Relaxed structures: Ga3Al2P4As

Films of Ga3Al2P4As with (010) faces were cut to different thicknesses. Each has the bulk's composition, and bare surfaces. Indices refer to the conventional cell of the ordered crystal (Cm). The in-plane lattice was held at the bulk's, and all atoms relaxed.

The (010) surface of Ga3Al2P4As (Cm), 3.9 Å film, relaxed in PBEsol (VASP):
20
Lattice="11.6469 0 0 -2.5799 9.1571 0 0 0 14.9437" pbc="T T F"
As -0.202 4.186 6.165
P 10.143 0.515 6.324
P 4.974 2.37 6.324
P 6.275 6.031 6.321
P 1.093 7.865 6.322
Al 3.464 0.846 7.237
Ga 9.877 2.647 7.201
Al 4.76 4.509 7.226
Ga -0.461 6.371 7.189
Ga 6.058 8.156 7.236
Ga 1.524 3.578 7.708
Al 7.997 5.424 7.706
Ga 2.764 7.225 7.742
Al -2.354 9.088 7.718
Ga 6.652 1.792 7.754
P 1.742 1.452 8.622
P 8.206 3.286 8.621
P 3.03 5.094 8.62
P 9.507 6.949 8.62
As 4.332 8.765 8.778

The (010) surface of Ga3Al2P4As (Cm), 5.8 Å film, relaxed in PBEsol (VASP):
30
Lattice="11.6469 0 0 -2.5799 9.1571 0 0 0 16.8875" pbc="T T F"
As 0.034 4.104 6.203
P 10.383 0.439 6.319
P 5.163 2.318 6.303
P 6.504 5.92 6.322
P 1.291 7.797 6.305
Ga -0.467 6.387 6.849
Al 3.437 0.863 6.87
Ga 9.87 2.635 6.869
Al 4.72 4.526 6.877
Ga 6.087 8.133 6.855
Al 11.445 0.072 8.444
P 1.772 1.435 8.444
Ga 6.208 1.982 8.444
P 8.226 3.26 8.444
Ga 1.102 3.73 8.444
P 3.046 5.112 8.444
Al 7.57 5.557 8.444
P 9.534 6.935 8.444
Ga 2.301 7.39 8.444
As 4.338 8.772 8.444
Al 3.437 0.863 10.017
Ga 9.87 2.635 10.019
Al 4.72 4.526 10.011
Ga -0.467 6.387 10.038
Ga 6.087 8.133 10.032
P 10.383 0.439 10.569
P 5.163 2.318 10.584
P 6.504 5.92 10.566
P 1.291 7.797 10.582
As 0.034 4.104 10.684

The (010) surface of Ga3Al2P4As (Cm), 7.8 Å film, relaxed in PBEsol (VASP):
40
Lattice="11.6469 0 0 -2.5799 9.1571 0 0 0 18.8312" pbc="T T F"
As 0.026 4.112 6.186
P 10.379 0.451 6.305
P 5.163 2.309 6.29
P 6.516 5.926 6.294
P 1.29 7.783 6.307
Ga 6.135 8.12 6.936
Al 3.505 0.829 6.993
Ga 9.921 2.628 6.97
Al 4.798 4.502 6.977
Ga -0.424 6.367 6.967
Al 11.512 0.057 8.34
Ga 6.317 1.937 8.315
Ga 1.212 3.686 8.309
Al 7.649 5.544 8.328
Ga 2.404 7.333 8.337
P 1.827 1.402 8.507
P 8.277 3.252 8.491
P 3.12 5.078 8.492
P 9.577 6.931 8.51
As 4.403 8.742 8.481
P 10.234 0.5 10.339
P 5.043 2.353 10.321
P 6.361 5.981 10.325
P 1.164 7.831 10.34
As -0.131 4.164 10.351
Al 3.115 0.966 10.503
Ga 9.518 2.754 10.494
Al 4.399 4.636 10.491
Ga -0.796 6.516 10.516
Ga 5.746 8.265 10.522
Al 8.038 5.408 11.838
Ga 6.689 1.789 11.864
Ga 1.601 3.541 11.895
Ga 2.807 7.207 11.861
Al -2.315 9.081 11.854
P 1.983 1.347 12.537
P 8.403 3.205 12.524
P 3.266 5.03 12.526
P 9.697 6.887 12.541
As 4.559 8.691 12.646
